Crystal record: SrCaZr2O6 (Pmm2)

This crystal was modelled from SrPbZr2O6 (Pmm2; itself made from PbTiO3 by substitution) by replacing Pb by Ca.

Structure relaxed by PBE in the program VASP. Also run on that structure: the hybrid HSE06@PBE (GPAW). Relaxed separately: the machine-learned potential SevenNet-l3i5.

Computing times, on virtual CPUs of a shared server
Method | k-points | One run
PBE (VASP) | 6×3×6 | not given
mBJ (VASP) | 6×3×6 | not given
HSE06@PBE (GPAW) | 3×2×3 | 3.2 min on 2 CPUs
SevenNet-l3i5 | n/a | under 1 s on 1 CPU
One run is the wall time to compute the 10-atom cell from scratch, at fixed geometry with those k-points, plus any analysis of its bands, orbitals and charges, which differs between methods.

A machine-learned potential finds that this structure, once disturbed, distorts and gains at least 71 meV per atom. The HSE06@PBE k-mesh misses a band edge, which was reached by a step of 0.20 eV along the PBE bands.

data_SrCaZr2O6
_symmetry_space_group_name_H-M 'Pmm2'
_symmetry_Int_Tables_number 25
_cell_length_a 4.126
_cell_length_b 8.255
_cell_length_c 4.286
_cell_angle_alpha 90
_cell_angle_beta 90
_cell_angle_gamma 90
loop_
_atom_site_label
_atom_site_fract_x
_atom_site_fract_y
_atom_site_fract_z
O1 0.5 0 0.5303
O2 0 0.2425 0.513
O3 0.5 0.2574 0.9783
O4 0.5 0.5 0.4989
Sr1 0 0.5 0.9006
Zr1 0.5 0.2497 0.443
Ca1 0 0 0.8212

Property | Method and value
Band gap (eV) | PBE gives 3.36, HSE06@PBE gives 5.27
Formation energy (eV/atom) | PBE gives −3.247, SevenNet-l3i5 gives −3.165
Volume per atom (Å³) | PBE gives 14.60, SevenNet-l3i5 gives 14.87
Bulk modulus (GPa) | SevenNet-l3i5 gives 117
Harmonic-mean electron mass (m_e) | PBE gives 0.663

In PBE the gap is indirect; the valence edge is mainly O p; the conduction edge is mainly Zr d.

At 0 K, SevenNet-l3i5 finds it unstable, with imaginary vibration in a supercell of 40 atoms (down to 135i cm⁻¹).